Relaxed structures: Al4AsSb3

Films of Al4AsSb3 with (11-20) faces were cut to different thicknesses. Each has the bulk's composition, and bare surfaces. Indices refer to the conventional cell of the ordered crystal (R3m). On the cubic axes of the simpler crystal in which As and Sb aren't told apart, (11-20) is of the type {110}. The in-plane lattice was held at the bulk's, and all atoms relaxed.

The (11-20) surface of Al4AsSb3 (R3m), 4.3 Å film, relaxed in r2SCAN:
16
Lattice="14.2106 0.0008 0 -1.2907 7.3035 0 0 0 15.1354" pbc="T T F"
Sb 9.591 0.228 6.156
Sb 5.649 2.148 6.174
Sb 12.231 5.631 6.165
As 1.826 3.894 6.526
Al 7.175 0.267 7.261
Al 3.252 2.087 7.309
Al 9.817 5.66 7.281
Al -0.447 3.826 7.359
Al 0.198 0.174 7.776
Al 2.607 5.738 7.826
Al 10.463 2.008 7.855
Al 6.529 3.918 7.874
As 2.472 0.242 8.61
Sb 12.877 1.98 8.97
Sb 8.946 3.879 8.98
Sb 5.004 5.8 8.961

The (11-20) surface of Al4AsSb3 (R3m), 4.3 Å film, relaxed in PBEsol:
16
Lattice="14.1687 0 0 -1.2873 7.2843 0 0 0 15.1354" pbc="T T F"
Sb 9.555 0.209 6.147
Sb 5.63 2.126 6.158
Sb 12.189 5.611 6.156
As 1.819 3.882 6.489
Al 7.159 0.277 7.296
Al 3.246 2.088 7.327
Al 9.794 5.655 7.314
Al -0.443 3.827 7.377
Al 0.2 0.184 7.759
Al 10.438 2.013 7.822
Al 6.515 3.919 7.84
Al 2.603 5.73 7.809
As 2.463 0.24 8.646
Sb 12.832 1.969 8.979
Sb 8.912 3.851 8.989
Sb 4.986 5.768 8.977

The (11-20) surface of Al4AsSb3 (R3m), 6.4 Å film, relaxed in r2SCAN:
24
Lattice="14.2106 0.0008 0 -1.2907 7.3035 0 0 0 17.2709" pbc="T T F"
Sb 9.702 0.497 6.175
Sb 5.695 2.313 6.192
Sb 12.396 5.982 6.201
As 1.949 4.068 6.468
Al 7.162 0.224 6.875
Al -0.414 3.871 6.938
Al 9.844 5.697 6.888
Al 3.196 2.037 7.035
As 2.503 0.258 8.635
Al 10.225 1.525 8.635
Sb 12.871 2.055 8.635
Al 6.272 3.366 8.635
Sb 8.939 3.893 8.635
Al 2.358 5.252 8.635
Sb 5.009 5.74 8.635
Al -1.243 7.057 8.635
Al 3.196 2.037 10.236
Al -0.414 3.871 10.333
Al 7.162 0.224 10.395
Al 9.844 5.697 10.383
As 1.949 4.068 10.803
Sb 9.702 0.497 11.096
Sb 5.695 2.313 11.079
Sb 12.396 5.982 11.069

The (11-20) surface of Al4AsSb3 (R3m), 6.4 Å film, relaxed in PBEsol:
24
Lattice="14.1687 0 0 -1.2873 7.2843 0 0 0 17.2709" pbc="T T F"
Sb 9.677 0.504 6.172
Sb 5.683 2.315 6.185
Sb 12.358 5.976 6.2
As 1.951 4.072 6.451
Al 7.146 0.236 6.913
Al 9.817 5.693 6.929
Al -0.412 3.874 6.972
Al 3.193 2.044 7.062
As 2.496 0.245 8.635
Al 10.187 1.489 8.635
Sb 12.828 2.029 8.635
Al 6.239 3.324 8.635
Sb 8.902 3.858 8.635
Al 2.337 5.219 8.635
Sb 4.986 5.704 8.635
Al 12.925 7.012 8.635
Al 3.193 2.044 10.209
Al -0.412 3.874 10.299
Al 9.817 5.693 10.342
Al 7.146 0.236 10.358
As 1.951 4.072 10.82
Sb 9.677 0.504 11.099
Sb 5.683 2.315 11.085
Sb 12.358 5.976 11.071

The (11-20) surface of Al4AsSb3 (R3m), 8.5 Å film, relaxed in r2SCAN:
32
Lattice="14.2106 0.0008 0 -1.2907 7.3035 0 0 0 19.4063" pbc="T T F"
Sb 9.693 0.502 6.124
Sb 5.672 2.301 6.13
Sb 12.415 5.984 6.124
As 1.962 4.076 6.549
Al 9.892 5.778 6.946
Al 7.178 0.295 6.967
Al -0.399 3.94 7.05
Al 3.243 2.082 7.181
Al 6.345 3.489 8.437
Al 10.275 1.639 8.483
Al -1.215 7.146 8.474
Sb 8.981 3.974 8.648
Al 2.393 5.338 8.618
As 2.514 0.308 8.708
Sb 12.909 2.12 8.708
Sb 5.04 5.811 8.712
Sb 5.686 2.159 10.695
As 1.868 3.959 10.698
Sb 12.264 5.772 10.698
Sb 9.626 0.322 10.758
Al 3.038 1.686 10.788
Al -0.57 3.494 10.932
Al 9.63 5.291 10.923
Al 5.7 7.141 10.97
Al 2.598 5.734 12.225
Al 0.246 0.289 12.356
Al 6.533 3.946 12.439
Al 10.537 2.126 12.46
As 2.607 0.425 12.857
Sb 13.061 2.333 13.282
Sb 9.047 4.154 13.283
Sb 5.027 5.952 13.276

The (11-20) surface of Al4AsSb3 (R3m), 8.5 Å film, relaxed in PBEsol:
32
Lattice="14.1687 0 0 -1.2873 7.2843 0 0 0 19.4063" pbc="T T F"
Sb 9.662 0.502 6.12
Sb 5.657 2.294 6.116
Sb 12.378 5.968 6.113
As 1.961 4.075 6.538
Al 7.165 0.317 7.026
Al 9.874 5.786 7.001
Al -0.397 3.949 7.106
Al 3.251 2.097 7.229
Al 6.323 3.467 8.421
Al 10.236 1.62 8.478
Al -1.218 7.113 8.461
Al 2.379 5.314 8.623
As 2.503 0.295 8.719
Sb 12.864 2.099 8.734
Sb 8.949 3.953 8.663
Sb 5.022 5.783 8.738
Sb 9.593 0.311 10.743
Sb 5.666 2.141 10.669
As 1.859 3.937 10.687
Sb 12.22 5.741 10.673
Al 3.023 1.671 10.783
Al -0.574 3.47 10.945
Al 9.593 5.262 10.928
Al 5.679 7.11 10.986
Al 2.607 5.739 12.177
Al 0.247 0.307 12.3
Al 10.518 2.144 12.406
Al 6.521 3.959 12.38
As 2.605 0.433 12.868
Sb 13.022 2.326 13.293
Sb 9.019 4.144 13.286
Sb 5.013 5.936 13.29

The (11-20) surface of Al4AsSb3 (R3m), 10.7 Å film, relaxed in r2SCAN:
40
Lattice="14.2106 0.0008 0 -1.2907 7.3035 0 0 0 21.5417" pbc="T T F"
Sb 9.71 0.542 6.12
Sb 5.676 2.336 6.164
Sb 12.443 6.04 6.156
As 1.993 4.107 6.592
Al 7.189 0.313 6.919
Al 9.903 5.808 6.907
Al -0.375 3.974 7.012
Al 3.254 2.101 7.212
Al 10.29 1.664 8.494
Al 6.34 3.503 8.493
Al -1.202 7.17 8.532
Sb 12.916 2.137 8.618
Sb 8.982 3.985 8.575
Sb 5.034 5.817 8.621
As 2.524 0.317 8.742
Al 2.4 5.347 8.687
Sb 9.661 0.381 10.771
Al 3.032 1.714 10.771
Sb 5.689 2.213 10.771
Al -0.555 3.548 10.771
As 1.891 4.013 10.771
Al 9.672 5.354 10.771
Sb 12.313 5.85 10.771
Al 5.747 7.211 10.771
As 2.524 0.317 12.8
Sb 12.916 2.137 12.924
Al 2.4 5.347 12.854
Sb 5.034 5.817 12.921
Al 10.29 1.664 13.048
Al 6.34 3.503 13.049
Sb 8.982 3.985 12.967
Al -1.202 7.17 13.01
Al 3.254 2.101 14.329
Al -0.375 3.974 14.53
Al 7.189 0.313 14.623
Al 9.903 5.808 14.634
As 1.993 4.107 14.95
Sb 9.71 0.542 15.422
Sb 5.676 2.336 15.378
Sb 12.443 6.04 15.386

The (11-20) surface of Al4AsSb3 (R3m), 10.7 Å film, relaxed in PBEsol:
40
Lattice="14.1687 0 0 -1.2873 7.2843 0 0 0 21.5417" pbc="T T F"
Sb 9.685 0.548 6.124
Sb 5.664 2.339 6.165
Sb 12.406 6.031 6.159
As 1.998 4.107 6.585
Al 7.179 0.336 6.97
Al 9.881 5.814 6.961
Al -0.37 3.982 7.059
Al 3.263 2.114 7.262
Al 10.253 1.646 8.498
Al 6.314 3.481 8.498
Al -1.204 7.138 8.533
Sb 12.872 2.119 8.628
Sb 8.949 3.962 8.585
Sb 5.014 5.792 8.629
As 2.514 0.304 8.75
Al 2.386 5.324 8.694
Sb 9.631 0.374 10.771
Al 3.015 1.702 10.771
Sb 5.664 2.202 10.771
Al -0.558 3.53 10.771
As 1.885 3.995 10.771
Al 9.64 5.331 10.771
Sb 12.274 5.829 10.771
Al 5.726 7.186 10.771
As 2.514 0.304 12.792
Al 2.386 5.324 12.847
Sb 12.872 2.119 12.914
Sb 5.014 5.792 12.913
Al 10.253 1.646 13.044
Al 6.314 3.481 13.043
Sb 8.949 3.962 12.957
Al -1.204 7.138 13.008
Al 3.263 2.114 14.28
Al -0.37 3.982 14.482
Al 7.179 0.336 14.572
Al 9.881 5.814 14.581
As 1.998 4.107 14.957
Sb 9.685 0.548 15.418
Sb 5.664 2.339 15.376
Sb 12.406 6.031 15.383
